Relaxed structures: Fe2Co3Ni3

In Fe2Co3Ni3, one Fe atom in 8 was replaced by Ru or Pt. All runs used one cell of 32 atoms, in which the atoms and the lattice relaxed.

Ru substituting for Fe in Fe2Co3Ni3 (P-1), 1 in 8, spin-polarized, relaxed in PBEsol:
32
Lattice="-0.3809 -4.9157 4.2759 0.3814 -4.915 -4.2751 8.1067 1.2284 -0.0097" pbc="T T T"
Ni 6.419 -3.685 -3.744
Fe 4.354 -4.925 -3.235
Co 2.248 -6.146 -2.679
Co 2.228 -3.686 -2.691
Co 8.291 -3.687 -2.147
Co 6.265 -4.928 -1.612
Co 6.263 -2.446 -1.613
Fe 4.137 -6.155 -1.073
Ru 4.144 -3.687 -1.084
Fe 4.137 -1.219 -1.072
Ni 2.063 -7.377 -0.543
Ni 2.045 -4.929 -0.535
Ni 2.043 -2.444 -0.534
Ni 8.099 -7.374 -0.015
Ni 0.001 -6.15 0.003
Ni 0 -3.686 0.003
Ni 8.101 0.004 -0.007
Ni 6.041 -6.146 0.532
Ni 6.044 -1.228 0.532
Ni 6.065 -3.688 0.551
Fe 3.97 -7.364 1.041
Fe 3.971 -4.919 1.081
Fe 3.969 -2.455 1.081
Co 1.868 -6.142 1.596
Co 1.867 -3.689 1.601
Co -0.189 -7.366 2.136
Co -0.184 -4.915 2.143
Co -0.182 -2.464 2.136
Co 5.856 -4.915 2.675
Co 5.853 -2.458 2.672
Fe 3.754 -3.687 3.207
Ni 1.683 -4.912 3.735

Pt substituting for Fe in Fe2Co3Ni3 (P-1), 1 in 8, spin-polarized, relaxed in PBEsol:
32
Lattice="-0.3813 -4.9348 4.2918 0.3811 -4.9331 -4.2898 8.1146 1.2336 -0.0094" pbc="T T T"
Ni 6.424 -3.699 -3.759
Fe 4.355 -4.954 -3.258
Co 2.242 -6.173 -2.69
Co 2.216 -3.698 -2.709
Co 8.298 -3.701 -2.159
Co 6.287 -4.954 -1.621
Co 6.288 -2.448 -1.622
Fe 4.139 -6.204 -1.078
Pt 4.153 -3.7 -1.081
Fe 4.143 -1.195 -1.078
Ni 2.06 -7.408 -0.545
Ni 2.035 -4.959 -0.533
Ni 2.033 -2.441 -0.532
Ni 8.106 -7.401 -0.014
Ni 0.005 -6.171 0.002
Ni 0.003 -3.699 0.005
Ni 8.111 0.003 -0.009
Ni 6.051 -6.169 0.533
Ni 6.055 -1.232 0.533
Ni 6.083 -3.701 0.568
Fe 3.972 -7.381 1.034
Fe 3.972 -4.945 1.102
Fe 3.974 -2.456 1.102
Co 1.866 -6.162 1.601
Co 1.869 -3.702 1.61
Co -0.191 -7.393 2.143
Co -0.186 -4.933 2.147
Co -0.183 -2.476 2.143
Co 5.864 -4.931 2.69
Co 5.859 -2.47 2.687
Fe 3.754 -3.701 3.223
Ni 1.681 -4.929 3.748
